Relaxed structures: WN

In WN, every W atom was replaced by Ti or Ta. Each began in the structure of WN, and the atoms and the lattice relaxed within its symmetry.

WN (Pm-3m), relaxed in optPBE-vdW (VASP):
{"group": "Pm-3m", "cell": {"a": 4.137}, "sites": [["N", "3d", 0, 0, 0.5], ["W", "3c", 0, 0.5, 0.5]]}

WN (Pm-3m), relaxed in LDA (GPAW):
{"group": "Pm-3m", "cell": {"a": 4.057}, "sites": [["N", "3d", 0, 0, 0.5], ["W", "3c", 0, 0.5, 0.5]]}

TiN (Pm-3m), relaxed in optPBE-vdW (VASP):
{"group": "Pm-3m", "cell": {"a": 4.137}, "sites": [["N", "3d", 0, 0, 0.5], ["Ti", "3c", 0, 0.5, 0.5]]}

TiN (Pm-3m), relaxed in LDA (GPAW):
{"group": "Pm-3m", "cell": {"a": 4.057}, "sites": [["N", "3d", 0, 0, 0.5], ["Ti", "3c", 0, 0.5, 0.5]]}

TaN (Pm-3m), relaxed in r2SCAN (VASP):
{"group": "Pm-3m", "cell": {"a": 4.235}, "sites": [["N", "3d", 0, 0, 0.5], ["Ta", "3c", 0, 0.5, 0.5]]}

TaN (Pm-3m), relaxed in PBEsol (VASP):
{"group": "Pm-3m", "cell": {"a": 4.216}, "sites": [["N", "3d", 0, 0, 0.5], ["Ta", "3c", 0, 0.5, 0.5]]}

TaN (Pm-3m), relaxed in optPBE-vdW (VASP):
{"group": "Pm-3m", "cell": {"a": 4.263}, "sites": [["N", "3d", 0, 0, 0.5], ["Ta", "3c", 0, 0.5, 0.5]]}

TaN (Pm-3m), relaxed in LDA (GPAW):
{"group": "Pm-3m", "cell": {"a": 4.181}, "sites": [["N", "3d", 0, 0, 0.5], ["Ta", "3c", 0, 0.5, 0.5]]}

TaN (Pm-3m), held on the lattice of WN, relaxed in r2SCAN (VASP):
{"group": "Pm-3m", "cell": {"a": 4.108}, "sites": [["N", "3d", 0, 0, 0.5], ["Ta", "3c", 0, 0.5, 0.5]]}

TaN (Pm-3m), held on the lattice of WN, relaxed in PBEsol (VASP):
{"group": "Pm-3m", "cell": {"a": 4.093}, "sites": [["N", "3d", 0, 0, 0.5], ["Ta", "3c", 0, 0.5, 0.5]]}

TaN (Pm-3m), held on the lattice of WN, relaxed in optPBE-vdW (VASP):
{"group": "Pm-3m", "cell": {"a": 4.137}, "sites": [["N", "3d", 0, 0, 0.5], ["Ta", "3c", 0, 0.5, 0.5]]}

TaN (Pm-3m), held on the lattice of WN, relaxed in LDA (GPAW):
{"group": "Pm-3m", "cell": {"a": 4.057}, "sites": [["N", "3d", 0, 0, 0.5], ["Ta", "3c", 0, 0.5, 0.5]]}
